Relaxed structures: BaIr2In9

In BaIr2In9, one In atom in 18 (10-fold site) was replaced by Zn, Cd or Sn. All runs used one cell of 24 atoms, in which the atoms and the lattice relaxed.

BaIr2In9 (P6/mmm), relaxed in HSE06:
{"group": "P6/mmm", "cell": {"a": 8.912, "c": 4.317}, "sites": [["Ba", "1a", 0, 0, 0], ["In", "3f", 0, 0.5, 0], ["In", "6m", 0.2078, 0.4156, 0.5], ["Ir", "2c", "1/3", "2/3", 0]]}

Zn substituting for In (10-fold site) in BaIr2In9 (P6/mmm), 1 in 18, relaxed in r2SCAN:
{"group": "Amm2", "cell": {"a": 8.545, "b": 8.876, "c": 15.524}, "sites": [["Ba", "4c", 0.2497, 0, 0.0021], ["In", "2a", 0, 0, 0.7929], ["In", "2b", 0.5, 0, 0.2092], ["In", "2b", 0.5, 0, 0.7918], ["In", "4c", 0.2488, 0, 0.5014], ["In", "4d", 0, 0.1903, 0.3955], ["In", "4d", 0, 0.1953, 0.6027], ["In", "4e", 0.5, 0.1899, 0.6038], ["In", "4e", 0.5, 0.1928, 0.3952], ["In", "8f", 0.2406, 0.2411, 0.2436], ["Ir", "4c", 0.2506, 0, 0.6677], ["Ir", "4c", 0.2509, 0, 0.3357], ["Zn", "2a", 0, 0, 0.2234]]}

Zn substituting for In (10-fold site) in BaIr2In9 (P6/mmm), 1 in 18, relaxed in PBEsol:
{"group": "Amm2", "cell": {"a": 8.421, "b": 8.828, "c": 15.47}, "sites": [["Ba", "4c", 0.25, 0, 0.0023], ["In", "2a", 0, 0, 0.7938], ["In", "2b", 0.5, 0, 0.2086], ["In", "2b", 0.5, 0, 0.7923], ["In", "4c", 0.2494, 0, 0.5015], ["In", "4d", 0, 0.1918, 0.3963], ["In", "4d", 0, 0.1965, 0.6021], ["In", "4e", 0.5, 0.1915, 0.6034], ["In", "4e", 0.5, 0.1945, 0.3954], ["In", "8f", 0.2403, 0.2407, 0.2434], ["Ir", "4c", 0.2505, 0, 0.6677], ["Ir", "4c", 0.2508, 0, 0.336], ["Zn", "2a", 0, 0, 0.2226]]}

Zn substituting for In (10-fold site) in BaIr2In9 (P6/mmm), 1 in 18, relaxed in HSE06:
{"group": "Amm2", "cell": {"a": 8.539, "b": 8.875, "c": 15.519}, "sites": [["Ba", "4c", 0.2496, 0, 0.002], ["In", "2a", 0, 0, 0.7921], ["In", "2b", 0.5, 0, 0.2098], ["In", "2b", 0.5, 0, 0.7913], ["In", "4c", 0.249, 0, 0.5011], ["In", "4d", 0, 0.1889, 0.3951], ["In", "4d", 0, 0.1935, 0.6031], ["In", "4e", 0.5, 0.1889, 0.6042], ["In", "4e", 0.5, 0.1918, 0.3951], ["In", "8f", 0.2416, 0.2422, 0.2443], ["Ir", "4c", 0.2506, 0, 0.6674], ["Ir", "4c", 0.2513, 0, 0.3355], ["Zn", "2a", 0, 0, 0.2222]]}

Cd substituting for In (10-fold site) in BaIr2In9 (P6/mmm), 1 in 18, relaxed in r2SCAN:
{"group": "Amm2", "cell": {"a": 8.59, "b": 8.889, "c": 15.547}, "sites": [["Ba", "4c", 0.2503, 0, 0.9972], ["Cd", "2a", 0, 0, 0.2028], ["In", "2a", 0, 0, 0.7925], ["In", "2b", 0.5, 0, 0.2092], ["In", "2b", 0.5, 0, 0.7924], ["In", "4c", 0.249, 0, 0.5029], ["In", "4d", 0, 0.1862, 0.3951], ["In", "4d", 0, 0.1931, 0.6032], ["In", "4e", 0.5, 0.1903, 0.6051], ["In", "4e", 0.5, 0.1918, 0.3973], ["In", "8f", 0.2444, 0.2436, 0.2472], ["Ir", "4c", 0.2506, 0, 0.6688], ["Ir", "4c", 0.255, 0, 0.3375]]}

Cd substituting for In (10-fold site) in BaIr2In9 (P6/mmm), 1 in 18, relaxed in PBEsol:
{"group": "Amm2", "cell": {"a": 8.464, "b": 8.848, "c": 15.478}, "sites": [["Ba", "4c", 0.2508, 0, 0.9978], ["Cd", "2a", 0, 0, 0.203], ["In", "2a", 0, 0, 0.7934], ["In", "2b", 0.5, 0, 0.2084], ["In", "2b", 0.5, 0, 0.7931], ["In", "4c", 0.2495, 0, 0.5028], ["In", "4d", 0, 0.1878, 0.3957], ["In", "4d", 0, 0.1941, 0.6027], ["In", "4e", 0.5, 0.1915, 0.6046], ["In", "4e", 0.5, 0.1933, 0.3975], ["In", "8f", 0.2441, 0.2435, 0.247], ["Ir", "4c", 0.2505, 0, 0.6687], ["Ir", "4c", 0.2546, 0, 0.3374]]}

Cd substituting for In (10-fold site) in BaIr2In9 (P6/mmm), 1 in 18, relaxed in HSE06:
{"group": "Amm2", "cell": {"a": 8.577, "b": 8.891, "c": 15.534}, "sites": [["Ba", "4c", 0.2503, 0, 0.9973], ["Cd", "2a", 0, 0, 0.2038], ["In", "2a", 0, 0, 0.7918], ["In", "2b", 0.5, 0, 0.2099], ["In", "2b", 0.5, 0, 0.792], ["In", "4c", 0.249, 0, 0.5026], ["In", "4d", 0, 0.1853, 0.3947], ["In", "4d", 0, 0.1915, 0.6035], ["In", "4e", 0.5, 0.1892, 0.6055], ["In", "4e", 0.5, 0.1907, 0.3971], ["In", "8f", 0.2449, 0.2443, 0.2476], ["Ir", "4c", 0.2507, 0, 0.6685], ["Ir", "4c", 0.2551, 0, 0.3371]]}

Sn substituting for In (10-fold site) in BaIr2In9 (P6/mmm), 1 in 18, relaxed in r2SCAN:
{"group": "Amm2", "cell": {"a": 8.707, "b": 8.984, "c": 15.325}, "sites": [["Ba", "4c", 0.2503, 0, 0.9974], ["In", "2a", 0, 0, 0.2066], ["In", "2a", 0, 0, 0.7944], ["In", "2b", 0.5, 0, 0.2055], ["In", "4c", 0.2484, 0, 0.5021], ["In", "4d", 0, 0.1866, 0.6046], ["In", "4d", 0, 0.1872, 0.3971], ["In", "4e", 0.5, 0.1827, 0.396], ["In", "4e", 0.5, 0.19, 0.6024], ["In", "8f", 0.2475, 0.246, 0.2483], ["Ir", "4c", 0.25, 0, 0.3341], ["Ir", "4c", 0.2548, 0, 0.6704], ["Sn", "2b", 0.5, 0, 0.7922]]}

Sn substituting for In (10-fold site) in BaIr2In9 (P6/mmm), 1 in 18, relaxed in PBEsol:
{"group": "Amm2", "cell": {"a": 8.528, "b": 9.014, "c": 15.235}, "sites": [["Ba", "4c", 0.2497, 0, 0.0012], ["In", "2a", 0, 0, 0.7963], ["In", "2b", 0.5, 0, 0.2036], ["In", "2b", 0.5, 0, 0.7957], ["In", "4c", 0.251, 0, 0.4984], ["In", "4d", 0, 0.1834, 0.6038], ["In", "4d", 0, 0.1899, 0.3977], ["In", "4e", 0.5, 0.1867, 0.3959], ["In", "4e", 0.5, 0.188, 0.6027], ["In", "8f", 0.2523, 0.2468, 0.7515], ["Ir", "4c", 0.2461, 0, 0.3294], ["Ir", "4c", 0.2506, 0, 0.6672], ["Sn", "2a", 0, 0, 0.2059]]}

Sn substituting for In (10-fold site) in BaIr2In9 (P6/mmm), 1 in 18, relaxed in HSE06:
{"group": "Amm2", "cell": {"a": 8.697, "b": 8.95, "c": 15.323}, "sites": [["Ba", "4c", 0.2511, 0, 0.9972], ["In", "2a", 0, 0, 0.2078], ["In", "2a", 0, 0, 0.7934], ["In", "2b", 0.5, 0, 0.2061], ["In", "4c", 0.2477, 0, 0.5021], ["In", "4d", 0, 0.187, 0.605], ["In", "4d", 0, 0.1874, 0.3967], ["In", "4e", 0.5, 0.1825, 0.3961], ["In", "4e", 0.5, 0.1895, 0.6025], ["In", "8f", 0.2482, 0.246, 0.2483], ["Ir", "4c", 0.2501, 0, 0.3344], ["Ir", "4c", 0.2549, 0, 0.6701], ["Sn", "2b", 0.5, 0, 0.7913]]}
